Relaxed structures: CaCu2SiS4

In CaCu2SiS4, one Cu atom in 8 was replaced by Co or Pd. All runs used one cell of 32 atoms, in which the atoms and the lattice relaxed.

Co substituting for Cu in CaCu2SiS4 (I-42m), 1 in 8, spin-polarized, relaxed in r2SCAN (VASP):
{"group": "I-4", "cell": {"a": 8.357, "c": 17.814}, "sites": [["Ca", "8g", 0.2495, 0.2496, 0.6166], ["Co", "2b", 0, 0, 0.5], ["Cu", "2a", 0, 0, 0], ["Cu", "2c", 0, 0.5, 0.25], ["Cu", "2d", 0, 0.5, 0.75], ["Cu", "4e", 0, 0, 0.2494], ["Cu", "4f", 0, 0.5, 0.001], ["S", "8g", 0.0412, 0.7503, 0.6937], ["S", "8g", 0.0413, 0.7492, 0.1926], ["S", "8g", 0.0477, 0.2505, 0.9468], ["S", "8g", 0.0478, 0.2471, 0.4478], ["Si", "8g", 0.2492, 0.75, 0.6253]]}

Co substituting for Cu in CaCu2SiS4 (I-42m), 1 in 8, spin-polarized, relaxed in PBEsol (VASP):
{"group": "I-4", "cell": {"a": 8.26, "c": 17.785}, "sites": [["Ca", "8g", 0.2471, 0.2481, 0.612], ["Co", "2b", 0, 0, 0.5], ["Cu", "2a", 0, 0, 0], ["Cu", "2c", 0, 0.5, 0.25], ["Cu", "2d", 0, 0.5, 0.75], ["Cu", "4e", 0, 0, 0.2492], ["Cu", "4f", 0, 0.5, 0.001], ["S", "8g", 0.0359, 0.7489, 0.1919], ["S", "8g", 0.0381, 0.7505, 0.694], ["S", "8g", 0.0474, 0.2505, 0.948], ["S", "8g", 0.0488, 0.2452, 0.4502], ["Si", "8g", 0.2496, 0.7502, 0.6258]]}

Pd substituting for Cu in CaCu2SiS4 (I-42m), 1 in 8, spin-polarized, relaxed in r2SCAN (VASP):
{"group": "I-4", "cell": {"a": 8.471, "c": 17.385}, "sites": [["Ca", "8g", 0.2445, 0.2456, 0.6152], ["Cu", "2a", 0, 0, 0], ["Cu", "2c", 0, 0.5, 0.25], ["Cu", "2d", 0, 0.5, 0.75], ["Cu", "4e", 0, 0, 0.2514], ["Cu", "4f", 0, 0.5, 0.5026], ["Pd", "2b", 0, 0, 0.5], ["S", "8g", 0.038, 0.7505, 0.1944], ["S", "8g", 0.0461, 0.7502, 0.6944], ["S", "8g", 0.0467, 0.2483, 0.9457], ["S", "8g", 0.0523, 0.2608, 0.4486], ["Si", "8g", 0.2453, 0.7515, 0.1262]]}

Pd substituting for Cu in CaCu2SiS4 (I-42m), 1 in 8, spin-polarized, relaxed in PBEsol (VASP):
{"group": "I-4", "cell": {"a": 8.363, "c": 17.46}, "sites": [["Ca", "8g", 0.241, 0.2454, 0.6123], ["Cu", "2a", 0, 0, 0], ["Cu", "2c", 0, 0.5, 0.25], ["Cu", "2d", 0, 0.5, 0.75], ["Cu", "4e", 0, 0, 0.2508], ["Cu", "4f", 0, 0.5, 0.503], ["Pd", "2b", 0, 0, 0.5], ["S", "8g", 0.0323, 0.7503, 0.1938], ["S", "8g", 0.0442, 0.7501, 0.6951], ["S", "8g", 0.0461, 0.2484, 0.9465], ["S", "8g", 0.0515, 0.2601, 0.4493], ["Si", "8g", 0.2443, 0.7512, 0.1268]]}
